Relaxed structures: Ti2NbSb

Biaxial strain was applied to Ti2NbSb in the (001) plane. Positive strain is tensile. Indices refer to the conventional cell of the ordered crystal (Ama2). On the cubic axes of the simpler crystal in which Ti and Nb aren't told apart, (001) is of the type {110}. The atoms and the rest of the lattice relaxed, so that the only stress is the imposed one.

Ti2NbSb (Ama2), relaxed in PBEsol (VASP):
{"group": "Ama2", "cell": {"a": 5.177, "b": 7.251, "c": 7.403}, "sites": [["Nb", "4b", 0.25, 0.126, 0.3672], ["Sb", "4b", 0.25, 0.2439, 0.7423], ["Ti", "4a", 0, 0, 0.9988], ["Ti", "4b", 0.25, 0.3683, 0.1105]]}

Ti2NbSb (Ama2), -0.75% biaxial strain in the (001) plane, relaxed in r2SCAN (VASP):
{"group": "Ama2", "cell": {"a": 5.197, "b": 7.265, "c": 7.542}, "sites": [["Nb", "4b", 0.25, 0.1272, 0.3694], ["Sb", "4b", 0.25, 0.2439, 0.7421], ["Ti", "4a", 0, 0, 0.9988], ["Ti", "4b", 0.25, 0.3663, 0.1085]]}

Ti2NbSb (Ama2), -0.75% biaxial strain in the (001) plane, relaxed in PBEsol (VASP):
{"group": "Ama2", "cell": {"a": 5.138, "b": 7.199, "c": 7.474}, "sites": [["Nb", "4b", 0.25, 0.1269, 0.3698], ["Sb", "4b", 0.25, 0.2436, 0.742], ["Ti", "4a", 0, 0, 0.9987], ["Ti", "4b", 0.25, 0.3665, 0.1082]]}

Ti2NbSb (Ama2), -1.5% biaxial strain in the (001) plane, relaxed in r2SCAN (VASP):
{"group": "Ama2", "cell": {"a": 5.158, "b": 7.21, "c": 7.608}, "sites": [["Nb", "4b", 0.25, 0.128, 0.3715], ["Sb", "4b", 0.25, 0.2436, 0.7419], ["Ti", "4a", 0, 0, 0.9987], ["Ti", "4b", 0.25, 0.3647, 0.1067]]}

Ti2NbSb (Ama2), -1.5% biaxial strain in the (001) plane, relaxed in PBEsol (VASP):
{"group": "Ama2", "cell": {"a": 5.1, "b": 7.145, "c": 7.54}, "sites": [["Nb", "4b", 0.25, 0.1278, 0.372], ["Sb", "4b", 0.25, 0.2433, 0.7418], ["Ti", "4a", 0, 0, 0.9987], ["Ti", "4b", 0.25, 0.3648, 0.1063]]}

Ti2NbSb (Ama2), -2.25% biaxial strain in the (001) plane, relaxed in r2SCAN (VASP):
{"group": "Ama2", "cell": {"a": 5.119, "b": 7.155, "c": 7.669}, "sites": [["Nb", "4b", 0.25, 0.1288, 0.3734], ["Sb", "4b", 0.25, 0.2433, 0.7417], ["Ti", "4a", 0, 0, 0.9986], ["Ti", "4b", 0.25, 0.3634, 0.1051]]}

Ti2NbSb (Ama2), -2.25% biaxial strain in the (001) plane, relaxed in PBEsol (VASP):
{"group": "Ama2", "cell": {"a": 5.061, "b": 7.09, "c": 7.6}, "sites": [["Nb", "4b", 0.25, 0.1285, 0.3738], ["Sb", "4b", 0.25, 0.2429, 0.7416], ["Ti", "4a", 0, 0, 0.9987], ["Ti", "4b", 0.25, 0.3636, 0.1047]]}

Ti2NbSb (Ama2), -2.25% biaxial strain in the (001) plane, other dimensions held, relaxed in r2SCAN (VASP):
{"group": "Ama2", "cell": {"a": 5.119, "b": 7.155, "c": 7.467}, "sites": [["Nb", "4b", 0.25, 0.1275, 0.3701], ["Sb", "4b", 0.25, 0.2435, 0.742], ["Ti", "4a", 0, 0, 0.9983], ["Ti", "4b", 0.25, 0.3663, 0.1084]]}

Ti2NbSb (Ama2), -2.25% biaxial strain in the (001) plane, other dimensions held, relaxed in PBEsol (VASP):
{"group": "Ama2", "cell": {"a": 5.061, "b": 7.09, "c": 7.4}, "sites": [["Nb", "4b", 0.25, 0.1272, 0.3704], ["Sb", "4b", 0.25, 0.243, 0.742], ["Ti", "4a", 0, 0, 0.9984], ["Ti", "4b", 0.25, 0.3665, 0.108]]}
